Relaxed structures: MnNi3

In MnNi3, one Ni atom in 24 was replaced by Ti or Ir. All runs used one cell of 32 atoms, in which the atoms and the lattice relaxed.

Ti substituting for Ni in MnNi3 (Pm-3m), 1 in 24, spin-polarized, relaxed in r2SCAN (doubtful):
{"group": "P4/mmm", "cell": {"a": 7.162, "c": 7.068}, "sites": [["Mn", "4j", 0.2594, 0.2594, 0], ["Mn", "4k", 0.2492, 0.2492, 0.5], ["Ni", "1b", 0, 0, 0.5], ["Ni", "1c", 0.5, 0.5, 0], ["Ni", "1d", 0.5, 0.5, 0.5], ["Ni", "2e", 0, 0.5, 0.5], ["Ni", "2f", 0, 0.5, 0], ["Ni", "8s", 0, 0.2534, 0.2488], ["Ni", "8t", 0.2503, 0.5, 0.2528], ["Ti", "1a", 0, 0, 0]]}

Ti substituting for Ni in MnNi3 (Pm-3m), 1 in 24, spin-polarized, relaxed in PBEsol:
{"group": "P4/mmm", "cell": {"a": 7.071, "c": 6.993}, "sites": [["Mn", "4j", 0.2585, 0.2585, 0], ["Mn", "4k", 0.249, 0.249, 0.5], ["Ni", "1b", 0, 0, 0.5], ["Ni", "1c", 0.5, 0.5, 0], ["Ni", "1d", 0.5, 0.5, 0.5], ["Ni", "2e", 0, 0.5, 0.5], ["Ni", "2f", 0, 0.5, 0], ["Ni", "8s", 0, 0.2531, 0.2485], ["Ni", "8t", 0.2501, 0.5, 0.2523], ["Ti", "1a", 0, 0, 0]]}

Ti substituting for Ni in MnNi3 (Pm-3m), 1 in 24, spin-polarized, relaxed in r2SCAN+rVV10 (doubtful):
{"group": "P4/mmm", "cell": {"a": 7.134, "c": 7.044}, "sites": [["Mn", "4j", 0.2592, 0.2592, 0], ["Mn", "4k", 0.2492, 0.2492, 0.5], ["Ni", "1b", 0, 0, 0.5], ["Ni", "1c", 0.5, 0.5, 0], ["Ni", "1d", 0.5, 0.5, 0.5], ["Ni", "2e", 0, 0.5, 0.5], ["Ni", "2f", 0, 0.5, 0], ["Ni", "8s", 0, 0.2535, 0.2489], ["Ni", "8t", 0.2503, 0.5, 0.2527], ["Ti", "1a", 0, 0, 0]]}

Ir substituting for Ni in MnNi3 (Pm-3m), 1 in 24, spin-polarized, relaxed in r2SCAN:
{"group": "P4/mmm", "cell": {"a": 7.117, "c": 7.14}, "sites": [["Ir", "1a", 0, 0, 0], ["Mn", "4j", 0.2532, 0.2532, 0], ["Mn", "4k", 0.2509, 0.2509, 0.5], ["Ni", "1b", 0, 0, 0.5], ["Ni", "1c", 0.5, 0.5, 0], ["Ni", "1d", 0.5, 0.5, 0.5], ["Ni", "2e", 0, 0.5, 0.5], ["Ni", "2f", 0, 0.5, 0], ["Ni", "8s", 0, 0.2533, 0.2532], ["Ni", "8t", 0.2506, 0.5, 0.2507]]}

Ir substituting for Ni in MnNi3 (Pm-3m), 1 in 24, spin-polarized, relaxed in PBEsol:
{"group": "P4/mmm", "cell": {"a": 7.026, "c": 7.052}, "sites": [["Ir", "1a", 0, 0, 0], ["Mn", "4j", 0.2526, 0.2526, 0], ["Mn", "4k", 0.2506, 0.2506, 0.5], ["Ni", "1b", 0, 0, 0.5], ["Ni", "1c", 0.5, 0.5, 0], ["Ni", "1d", 0.5, 0.5, 0.5], ["Ni", "2e", 0, 0.5, 0.5], ["Ni", "2f", 0, 0.5, 0], ["Ni", "8s", 0, 0.253, 0.253], ["Ni", "8t", 0.2506, 0.5, 0.2503]]}

Ir substituting for Ni in MnNi3 (Pm-3m), 1 in 24, spin-polarized, relaxed in r2SCAN+rVV10:
{"group": "P4/mmm", "cell": {"a": 7.089, "c": 7.114}, "sites": [["Ir", "1a", 0, 0, 0], ["Mn", "4j", 0.2532, 0.2532, 0], ["Mn", "4k", 0.2509, 0.2509, 0.5], ["Ni", "1b", 0, 0, 0.5], ["Ni", "1c", 0.5, 0.5, 0], ["Ni", "1d", 0.5, 0.5, 0.5], ["Ni", "2e", 0, 0.5, 0.5], ["Ni", "2f", 0, 0.5, 0], ["Ni", "8s", 0, 0.2533, 0.2533], ["Ni", "8t", 0.2506, 0.5, 0.2506]]}
